Crystal record: Hf3WC4 (Pm-3m)

Hf3WC4 was derived from TaC (Fm-3m) by replacing Ta by Nb, then replacing 25% of the Nb by W in an ordered pattern, then replacing Nb by Hf.

How was it computed?
Quantum ESPRESSO relaxed the cell in PBEsol, with GBRV 1.5 ultrasoft PBEsol pseudopotentials, cutoffs of 50 Ry for the orbitals and 400 Ry for the density, and Gaussian smearing of 0.1 eV. A copy was also relaxed with the machine-learned potential MACE-MPA-0.

Computing times, on virtual CPUs of a shared server
Method | k-points | One run
PBEsol (Quantum ESPRESSO) | 8×8×8 | 97 s on 2 CPUs
LAK (VASP) | 8×8×8 | not given
MACE-MPA-0 | n/a | under 1 s on 1 CPU
One run is the wall time to compute the 8-atom cell from scratch, at fixed geometry with those k-points, plus any analysis of its bands, orbitals and charges, which differs between methods.

The density of states is a broadened average over interpolated bands, and can be 20% or more from the value at the Fermi level itself. The formation energy's elemental references include diamond-cubic C.

What does the calculation predict?
Property | PBEsol | MACE-MPA-0
Formation energy (eV/atom) | −0.729 | −0.722
Volume per atom (Å³) | 11.61 | 11.90
Bulk modulus (GPa) | n/a | 315
Density of states at E_F (states/eV per atom) | 0.29 | n/a

It has no band gap in PBEsol, and the states at the Fermi level are mainly C p, Hf d and W d.

What is known of its stability?
At 0 K, MACE-MPA-0 finds no imaginary vibration in a supercell of 64 atoms.

Where are the atoms?
data_Hf3WC4
_symmetry_space_group_name_H-M 'Pm-3m'
_symmetry_Int_Tables_number 221
_cell_length_a 4.528
_cell_length_b 4.528
_cell_length_c 4.528
_cell_angle_alpha 90
_cell_angle_beta 90
_cell_angle_gamma 90
loop_
_atom_site_label
_atom_site_fract_x
_atom_site_fract_y
_atom_site_fract_z
C1 0.5 0.5 0.5
C2 0 0 0.5
W1 0 0 0
Hf1 0 0.5 0.5